Computed properties of Ir2As3N (P21)

Ir2As3N was built from IrN2 (P21/c) by replacing 75% of the N by P in an ordered pattern, then replacing P by As.

Method
r2SCAN: meta-GGA DFT (VASP), gave the structure
HSE06: hybrid DFT (VASP), at the r2SCAN geometry
PBEsol: plane-wave DFT (Quantum ESPRESSO), relaxed for itself
SevenNet-l3i5: machine-learned potential, relaxed for itself

Computing times, on virtual CPUs of a shared Intel Xeon server
Method | k-points | One run
r2SCAN (VASP) | 5×5×5 | not given
r2SCAN (GPAW) | 5×5×5 | 7.2 min on 8 CPUs
PBEsol (Quantum ESPRESSO) | 5×5×5 | not given
r2SCAN+rVV10 (VASP) | 5×5×5 | not given
HSE06 (VASP) | 3×3×3 | not given
HSE03 (VASP) | 3×3×3 | not given
SevenNet-l3i5 | n/a | under 1 s on 1 CPU
One run is the wall time to compute the 12-atom cell from scratch, at fixed geometry with those k-points, plus any analysis of its bands, orbitals and charges, which differs between methods.

Spin-orbit coupling is left out of the properties listed below, though the crystal holds Ir.

Structure
{"space_group": "P21 (No. 4)", "abc_angstrom": [5.784, 5.893, 5.962], "angles": [90, 111.27, 90], "sites": [["As", "2a", 0.185, 0.6037, 0.0497], ["As", "2a", 0.1659, 0.8728, 0.5629], ["As", "2a", 0.346, 0.1268, 0.3709], ["N", "2a", 0.3378, 0.3972, 0.8911], ["Ir", "2a", 0.2299, 0.4993, 0.4556], ["Ir", "2a", 0.2439, 0.0002, 0.9625]]}

Properties
Property | Method and value
Band gap (eV) | r2SCAN gives 0.46, HSE06 gives 0.91, PBEsol gives 0.18
Formation energy (eV/atom) | r2SCAN gives −0.021, PBEsol gives 0.059, SevenNet-l3i5 gives 0.010
Volume per atom (Å³) | r2SCAN gives 15.78, PBEsol gives 15.57, SevenNet-l3i5 gives 16.77
Bulk modulus (GPa) | SevenNet-l3i5 gives 132
Harmonic-mean electron mass (m_e) | r2SCAN gives 0.361

In r2SCAN the gap is nearly direct; the valence edge is mainly Ir d and As p; the conduction edge is mainly Ir d.

Stability
At 0 K, SevenNet-l3i5 finds no imaginary vibration at the zone centre.